Relaxed structures: GeSe2

Hydrostatic pressure was applied to GeSe2. The atoms and the lattice relaxed at each pressure.

GeSe2 (I-42d), at 2 GPa, relaxed in HSE06 (our DFT code):
{"group": "I-42d", "cell": {"a": 5.674, "c": 9.693}, "sites": [["Ge", "4a", 0, 0, 0], ["Se", "8d", 0.2465, 0.75, 0.625]]}

GeSe2 (I-42d), at 2 GPa, relaxed in PBEsol (Quantum ESPRESSO) (doubtful: it relaxed to a cell whose proportions differ from the given one's by over 8%):
{"group": "I-42d", "cell": {"a": 5.382, "c": 10.039}, "sites": [["Ge", "4a", 0, 0, 0], ["Se", "8d", 0.223, 0.75, 0.625]]}

GeSe2 (I-42d), at 2 GPa, relaxed in r2SCAN (our DFT code):
{"group": "I-42d", "cell": {"a": 5.615, "c": 9.798}, "sites": [["Ge", "4a", 0, 0, 0], ["Se", "8d", 0.2421, 0.75, 0.625]]}

GeSe2 (I-42d), at 2 GPa, relaxed in PBEsol+D3(BJ)-ATM (our DFT code) (doubtful: it relaxed to a cell whose proportions differ from the given one's by over 8%):
{"group": "I-42d", "cell": {"a": 5.241, "c": 10.077}, "sites": [["Ge", "4a", 0, 0, 0], ["Se", "8d", 0.2129, 0.75, 0.625]]}

GeSe2 (I-42d), at 2 GPa, relaxed in LDA (CP2K) (doubtful: it relaxed to a cell whose proportions differ from the given one's by over 8%):
{"group": "I-42d", "cell": {"a": 5.307, "c": 9.992}, "sites": [["Ge", "4a", 0, 0, 0], ["Se", "8d", 0.221, 0.25, 0.625]]}

GeSe2 (I-42d), at 4 GPa, relaxed in HSE06 (our DFT code):
{"group": "I-42d", "cell": {"a": 5.415, "c": 9.923}, "sites": [["Ge", "4a", 0, 0, 0], ["Se", "8d", 0.2301, 0.25, 0.625]]}

GeSe2 (I-42d), at 4 GPa, relaxed in PBEsol (Quantum ESPRESSO):
{"group": "I-42d", "cell": {"a": 5.233, "c": 10.071}, "sites": [["Ge", "4a", 0, 0, 0], ["Se", "8d", 0.212, 0.75, 0.625]]}

GeSe2 (I-42d), at 4 GPa, relaxed in r2SCAN (our DFT code):
{"group": "I-42d", "cell": {"a": 5.396, "c": 9.975}, "sites": [["Ge", "4a", 0, 0, 0], ["Se", "8d", 0.2283, 0.75, 0.625]]}

GeSe2 (I-42d), at 4 GPa, relaxed in PBEsol+D3(BJ)-ATM (our DFT code):
{"group": "I-42d", "cell": {"a": 5.145, "c": 10.023}, "sites": [["Ge", "4a", 0, 0, 0], ["Se", "8d", 0.2053, 0.25, 0.625]]}

GeSe2 (I-42d), at 4 GPa, relaxed in LDA (CP2K):
{"group": "I-42d", "cell": {"a": 5.189, "c": 9.987}, "sites": [["Ge", "4a", 0, 0, 0], ["Se", "8d", 0.2122, 0.75, 0.625]]}

GeSe2 (I-42d), at 6 GPa, relaxed in HSE06 (our DFT code):
{"group": "I-42d", "cell": {"a": 5.273, "c": 9.974}, "sites": [["Ge", "4a", 0, 0, 0], ["Se", "8d", 0.2203, 0.75, 0.625]]}

GeSe2 (I-42d), at 6 GPa, relaxed in PBEsol (Quantum ESPRESSO):
{"group": "I-42d", "cell": {"a": 5.146, "c": 10.02}, "sites": [["Ge", "4a", 0, 0, 0], ["Se", "8d", 0.2051, 0.25, 0.625]]}

GeSe2 (I-42d), at 6 GPa, relaxed in r2SCAN (our DFT code):
{"group": "I-42d", "cell": {"a": 5.274, "c": 10.002}, "sites": [["Ge", "4a", 0, 0, 0], ["Se", "8d", 0.22, 0.75, 0.625]]}

GeSe2 (I-42d), at 6 GPa, relaxed in PBEsol+D3(BJ)-ATM (our DFT code):
{"group": "I-42d", "cell": {"a": 5.079, "c": 9.945}, "sites": [["Ge", "4a", 0, 0, 0], ["Se", "8d", 0.1998, 0.75, 0.625]]}

GeSe2 (I-42d), at 6 GPa, relaxed in LDA (CP2K):
{"group": "I-42d", "cell": {"a": 5.112, "c": 9.934}, "sites": [["Ge", "4a", 0, 0, 0], ["Se", "8d", 0.2062, 0.25, 0.625]]}

GeSe2 (I-42d), at 8 GPa, relaxed in HSE06 (our DFT code):
{"group": "I-42d", "cell": {"a": 5.182, "c": 9.956}, "sites": [["Ge", "4a", 0, 0, 0], ["Se", "8d", 0.2136, 0.25, 0.625]]}

GeSe2 (I-42d), at 8 GPa, relaxed in PBEsol (Quantum ESPRESSO):
{"group": "I-42d", "cell": {"a": 5.082, "c": 9.949}, "sites": [["Ge", "4a", 0, 0, 0], ["Se", "8d", 0.1998, 0.75, 0.625]]}

GeSe2 (I-42d), at 8 GPa, relaxed in r2SCAN (our DFT code):
{"group": "I-42d", "cell": {"a": 5.19, "c": 9.975}, "sites": [["Ge", "4a", 0, 0, 0], ["Se", "8d", 0.214, 0.25, 0.625]]}

GeSe2 (I-42d), at 8 GPa, relaxed in PBEsol+D3(BJ)-ATM (our DFT code):
{"group": "I-42d", "cell": {"a": 5.027, "c": 9.858}, "sites": [["Ge", "4a", 0, 0, 0], ["Se", "8d", 0.1952, 0.75, 0.625]]}

GeSe2 (I-42d), at 8 GPa, relaxed in LDA (CP2K):
{"group": "I-42d", "cell": {"a": 5.054, "c": 9.867}, "sites": [["Ge", "4a", 0, 0, 0], ["Se", "8d", 0.2014, 0.75, 0.625]]}
